Relaxed structures: NaH2S2O4

In NaH2S2O4, one S atom in 8 (3-fold site) was replaced by P, Br or Te. All runs used one cell of 36 atoms, in which the atoms and the lattice relaxed.

P substituting for S (3-fold site) in NaH2S2O4 (C2), 1 in 8, spin-polarized, relaxed in r2SCAN:
36
Lattice="7.4433 3.1466 -0.0153 -1.4467 6.2828 5.3061 -1.477 -6.2284 5.2365" pbc="T T T"
S 6.95 3.912 0.853
O 2.682 1.677 1.029
O 1.213 -1.789 2.243
H 5.29 0.988 2.237
Na 2.751 -0.015 2.546
Na 3.243 3.047 2.829
H 0.695 -2.116 3.004
O 4.799 1.258 3.032
H 5.313 0.939 3.784
O 1.567 1.621 3.789
H 5.071 7.191 3.904
O 3.243 -1.487 4.36
O 3.379 4.846 4.379
S -0.908 0.524 4.482
O 0.03 3.311 4.649
O 0.1 -2.855 4.692
S 0.618 1.992 4.836
P 0.859 -4.153 4.875
S 3.685 -1.125 5.693
S 3.863 5.13 5.723
O 4.205 0.226 5.817
O 4.454 6.457 5.863
S 5.394 3.679 6.123
O 1.109 1.75 6.185
H -0.277 -2.174 6.456
O 2.791 -1.526 6.764
H -0.611 4.085 6.759
O 2.91 4.803 6.78
O -0.141 -1.81 7.351
H 3.839 1.021 7.602
H -0.819 -2.182 7.93
Na 1.216 0.034 7.85
Na 1.768 3.12 7.957
O 3.263 1.34 8.313
O 0.295 1.703 9.062
S -2.521 0.899 9.664

P substituting for S (3-fold site) in NaH2S2O4 (C2), 1 in 8, spin-polarized, relaxed in PBEsol:
36
Lattice="7.7752 3.2211 0.0919 -1.383 6.3083 5.1779 -1.474 -6.3607 5.2198" pbc="T T T"
O 2.682 1.633 1.027
O 1.428 -1.834 2.313
H 5.42 0.94 2.343
Na 2.842 -0.031 2.576
Na 3.355 3.067 2.767
H 0.885 -2.2 3.059
O 4.854 1.284 3.074
O 1.545 1.739 3.691
H 5.229 0.951 3.913
H 5.177 7.244 4.017
O 3.688 4.816 4.347
O 3.6 -1.511 4.387
S -0.852 0.546 4.432
O 0.364 -2.863 4.686
P 0.949 -4.268 4.847
S 0.69 1.978 4.864
O 0.084 3.31 4.898
S 4.038 -1.178 5.738
S 4.141 5.122 5.705
O 4.655 6.493 5.849
O 4.494 0.205 5.902
S 5.889 -2.28 6.075
O 1.312 1.581 6.129
S 5.731 3.739 6.144
H 0.082 -2.179 6.212
H -0.231 4.034 6.654
O 3.176 -1.659 6.81
O 3.189 4.748 6.758
O 0.11 -1.824 7.151
H -0.657 -2.202 7.614
H 4.078 0.91 7.691
Na 1.475 -0.078 7.817
Na 2 3.045 7.895
O 3.469 1.277 8.366
O 0.473 1.591 8.924
S -2.405 1.062 9.401

P substituting for S (3-fold site) in NaH2S2O4 (C2), 1 in 8, spin-polarized, relaxed in HSE06:
36
Lattice="7.8993 3.2053 0.2577 -1.334 6.3838 5.2612 -1.3545 -6.3942 5.2721" pbc="T T T"
O 2.722 1.612 1.154
O 1.546 -1.862 2.435
H 5.555 0.964 2.464
Na 2.992 -0.06 2.684
Na 3.444 3.073 2.907
H 1.03 -2.202 3.189
O 4.979 1.294 3.169
O 1.752 1.655 3.939
H 5.334 0.978 4.006
O 3.818 -1.625 4.493
S -0.747 0.625 4.48
O 3.885 4.837 4.478
O 0.578 -2.902 4.894
O 0.289 3.324 4.937
P 1.159 -4.281 5.046
S 0.813 1.976 5.003
S 4.191 -1.225 5.827
S 4.322 5.155 5.825
O 4.58 0.163 5.945
O 4.828 6.51 5.957
S 6.047 -2.237 6.289
O 1.284 1.602 6.323
S 5.892 3.8 6.304
H 0.211 -2.188 6.533
O 3.324 -1.694 6.881
H -0.129 4.125 6.886
O 3.368 4.789 6.86
O 0.282 -1.849 7.448
H 4.27 0.959 7.803
H -0.453 -2.206 7.953
Na 1.655 -0.058 8.024
Na 2.162 3.074 8.034
O 3.667 1.311 8.469
O 0.707 1.621 9.217
H 3.919 0.943 9.327
S -2.214 1.141 9.608

Br substituting for S (3-fold site) in NaH2S2O4 (C2), 1 in 8, spin-polarized, relaxed in r2SCAN:
36
Lattice="7.5088 3.452 -0.0113 -1.3504 6.612 5.3927 -1.6167 -6.4443 5.133" pbc="T T T"
O 2.584 2.012 1.069
S 6.751 3.88 1.086
O 1.39 -1.718 2.159
H 5.276 1.26 2.17
Na 2.781 0.154 2.548
Na 3.318 3.413 2.847
H 0.828 -2.022 2.896
O 4.776 1.515 2.964
H 5.313 1.218 3.713
H 5.212 7.481 3.796
O 1.659 1.778 3.859
O 3.298 -1.329 4.294
O 3.481 5.236 4.442
O 0.04 -2.659 4.478
O 0.042 3.479 4.517
Br 0.445 -4.267 4.643
S -0.834 0.662 4.589
S 0.663 2.202 4.839
S 3.672 -1.041 5.666
O 4.374 0.226 5.842
S 3.964 5.586 5.773
O 4.518 6.93 5.863
O 1.105 2.095 6.221
S 5.53 4.188 6.233
H -0.404 -2.002 6.509
O 2.614 -1.27 6.644
H -0.367 4.576 6.734
O 3.026 5.27 6.848
O -0.224 -1.686 7.408
H 3.76 1.055 7.384
Na 1.151 0.247 7.791
H -0.887 -2.092 7.99
Na 1.987 3.484 8.006
O 3.215 1.395 8.115
O 0.433 2.103 9.101
S 4.484 3.37 9.935

Br substituting for S (3-fold site) in NaH2S2O4 (C2), 1 in 8, spin-polarized, relaxed in PBEsol:
36
Lattice="7.9369 3.5245 0.1757 -1.1898 6.5255 5.2 -1.6102 -6.5167 5.095" pbc="T T T"
S 7.238 3.888 0.987
O 2.88 1.976 1.083
H 5.5 1.133 2.527
Na 2.919 0.131 2.582
H 0.986 -2.038 2.872
Na 3.57 3.386 2.86
O 4.878 1.463 3.211
O 1.698 1.906 3.671
H 5.419 7.519 3.977
H 5.135 1.057 4.069
O 3.613 -1.379 4.328
S -0.697 0.722 4.435
O 3.946 5.163 4.411
O 0.33 -2.594 4.612
Br 0.593 -4.252 4.69
S 0.838 2.178 4.833
O 0.241 3.517 4.817
S 4.088 -1.133 5.688
O 4.749 0.178 5.849
S 4.415 5.53 5.751
O 4.904 6.912 5.837
O 1.455 1.832 6.116
S 6.043 4.208 6.23
H 0.064 -1.99 6.286
H 0.102 4.374 6.506
O 3.113 -1.42 6.743
O 3.48 5.173 6.825
O 0.13 -1.68 7.23
O 0.376 4.816 7.345
H 4.158 0.949 7.517
H -0.631 -2.055 7.711
Na 1.536 0.117 7.74
Na 2.321 3.373 7.874
O 3.559 1.354 8.187
O 0.608 1.985 8.791
S 5.211 3.491 9.544

Te substituting for S (3-fold site) in NaH2S2O4 (C2), 1 in 8, relaxed in r2SCAN (doubtful):
36
Lattice="7.4334 3.3251 -0.1078 -1.4004 6.3832 5.3235 -1.6011 -6.4373 5.3439" pbc="T T T"
S 6.749 3.623 0.764
O 2.652 1.781 1.157
O 1.306 -1.787 2.21
H 5.164 1.165 2.185
Na 2.741 0.055 2.694
H 0.655 -2.047 2.883
Na 3.218 3.218 2.859
O 4.771 1.393 3.044
H 5.431 1.108 3.701
O 1.496 1.798 3.789
H 5.092 7.297 3.874
O 3.203 -1.452 4.431
O 3.278 5.02 4.379
S -0.915 0.614 4.532
O -0.26 -2.688 4.642
Te 0.416 -4.371 4.839
S 0.611 2.08 4.917
O -0.006 3.398 4.865
S 3.799 5.314 5.708
S 3.675 -1.275 5.797
O 4.366 6.651 5.824
O 4.347 -0.009 6.04
S 5.366 3.892 6.075
O 1.193 1.753 6.212
H -0.436 -2.077 6.46
H -0.366 4.189 6.695
O 2.694 -1.628 6.816
O 2.89 4.962 6.797
O -0.255 -1.815 7.384
H 3.796 0.85 7.689
Na 1.209 -0.022 7.821
H -0.989 -2.15 7.912
Na 1.845 3.19 8.005
O 3.218 1.235 8.368
O 0.293 1.725 8.927
S -2.686 0.259 9.797

Te substituting for S (3-fold site) in NaH2S2O4 (C2), 1 in 8, relaxed in PBEsol:
36
Lattice="7.5101 3.362 -0.1693 -1.4122 6.3468 5.2354 -1.6572 -6.5177 5.3846" pbc="T T T"
S 6.89 3.616 0.701
O 2.556 1.766 1.062
H 5.166 1.15 2.02
O 1.336 -1.798 2.337
Na 2.732 0.077 2.678
Na 3.189 3.21 2.712
O 4.811 1.42 2.901
H 0.674 -2.11 3.003
H 5.508 1.122 3.534
O 1.398 1.889 3.707
H 4.881 7.3 4.018
O 3.278 4.956 4.26
O -0.313 -2.767 4.507
O 3.41 -1.289 4.483
S -0.933 0.604 4.501
Te 0.31 -4.491 4.752
S 0.598 2.054 4.929
O -0.043 3.363 5.06
S 3.805 5.261 5.593
O 4.329 6.634 5.689
S 3.794 -1.291 5.893
S 5.403 3.882 5.969
H -0.31 -2.099 6.11
O 1.294 1.616 6.143
O 4.491 -0.084 6.343
H -0.286 4.109 6.712
O 2.913 4.898 6.701
O 2.733 -1.726 6.806
O -0.275 -1.845 7.078
H -1.079 -2.253 7.449
Na 1.184 -0.13 7.735
H 3.803 0.725 7.917
Na 1.841 3.124 7.968
O 3.162 1.19 8.504
O 0.253 1.612 8.812
S 4.678 3.433 9.519

Te substituting for S (3-fold site) in NaH2S2O4 (C2), 1 in 8, relaxed in HSE06:
36
Lattice="7.6844 3.4191 0.0178 -1.2993 6.4332 5.3303 -1.5945 -6.5514 5.3983" pbc="T T T"
S 7.004 3.758 0.824
O 2.641 1.778 1.222
O 1.424 -1.783 2.35
H 5.352 1.145 2.262
Na 2.882 0.056 2.799
Na 3.344 3.246 2.888
H 0.766 -2.053 3.006
O 4.938 1.416 3.097
H 5.561 1.159 3.789
O 1.608 1.857 3.919
H 5.265 7.442 3.965
O 3.592 5.021 4.448
O 3.465 -1.484 4.537
S -0.803 0.695 4.566
O -0.185 -2.783 4.756
Te 0.467 -4.462 4.953
S 0.725 2.093 5.051
O 0.138 3.416 5.077
S 4.069 5.339 5.782
S 3.908 -1.315 5.907
O 4.559 6.699 5.899
O 4.518 -0.033 6.179
S 5.677 4.014 6.195
O 1.294 1.687 6.322
H -0.214 -2.071 6.494
H -0.123 4.251 6.832
O 3.158 4.951 6.848
O 2.93 -1.721 6.902
O -0.063 -1.805 7.422
H 4.012 0.849 7.839
H -0.833 -2.1 7.914
Na 1.439 -0.061 7.961
Na 2.028 3.175 8.106
O 3.448 1.271 8.504
O 0.456 1.676 9.074
S -2.528 0.294 9.819
